Relaxed structures from a DFT study of P on Sc's site in Sc2O3 (Ia-3)

They can include metastable forms and reference structures, such as a clean host or a free molecule. Learned potentials proposed many of the starting structures, and made any amorphous part.

A periodic cell (O48PSc31, charge +1, atomic moments summing to 0.8 μB), relaxed in r2SCAN:
80
Lattice="0 0 -9.8336 0 9.8336 0 9.8336 0 0" pbc="T T T"
Sc 2.492 2.842 -9.77
Sc 7.379 7.032 -9.828
O 3.541 1.295 -8.904
O 6.328 3.609 -8.904
O 1.384 6.288 -8.881
O 8.411 8.468 -8.833
O 1.214 9.161 -8.689
O 5.851 6.301 -8.55
O 6.216 0.912 -8.454
O 8.917 1.407 -8.54
O 0.965 3.564 -8.53
O 3.909 8.422 -8.535
O 3.638 3.986 -8.441
O 8.557 5.816 -8.44
Sc 4.96 2.457 -7.74
Sc 9.761 7.346 -7.743
Sc 2.112 4.94 -7.355
Sc 7.028 4.896 -7.377
Sc 7.779 9.828 -7.422
Sc 2.843 0.057 -7.348
Sc -0.001 2.449 -7.037
Sc 4.932 7.365 -7.022
O 1.307 0.912 -6.295
O 8.553 3.974 -6.305
O 3.637 5.861 -6.3
O 6.22 8.886 -6.324
O 3.986 1.39 -6.222
O 5.861 3.513 -6.208
O 0.941 6.319 -6.198
O 8.941 8.447 -6.195
O 1.411 3.631 -5.852
O 6.321 6.197 -5.859
O 3.513 8.553 -5.858
O 8.472 1.287 -5.836
Sc 9.824 0.008 -4.903
Sc 2.475 2.124 -4.921
Sc 7.383 2.799 -4.922
Sc 0.009 4.91 -4.924
Sc 4.931 4.91 -4.918
Sc 2.47 7.015 -4.905
Sc 7.378 7.731 -4.937
Sc 4.954 9.824 -4.934
O 6.314 1.282 -3.985
O 3.541 3.616 -3.977
O 8.448 6.209 -3.977
O 1.414 8.531 -3.901
O 0.989 1.398 -3.576
O 8.9 3.527 -3.629
O 3.977 6.288 -3.626
O 5.856 8.427 -3.645
O 3.648 0.931 -3.535
O 6.217 3.972 -3.525
O 1.283 5.849 -3.499
O 8.547 8.879 -3.536
Sc 4.947 2.454 -2.807
Sc 9.779 7.351 -2.828
Sc 2.163 0 -2.544
Sc 7.035 0 -2.454
Sc 2.81 4.878 -2.467
Sc 7.723 4.914 -2.461
Sc 9.773 2.469 -2.126
Sc 4.937 7.357 -2.132
O 8.522 1.005 -1.492
O 1.312 3.89 -1.377
O 6.21 5.849 -1.409
O 3.588 8.866 -1.401
O 5.838 1.368 -1.29
O 3.984 3.503 -1.28
O 8.926 6.316 -1.289
O 0.796 8.615 -1.189
O 8.443 3.652 -0.932
O 3.526 6.184 -0.944
O 6.292 8.531 -0.943
O 1.276 1.131 -0.723
P 0.383 9.767 -0.103
Sc 4.94 0.001 -0.008
Sc 7.437 2.058 -0.007
Sc 0.007 4.902 -0.007
Sc 4.958 4.891 -0.011
Sc 2.55 7.673 -0.008
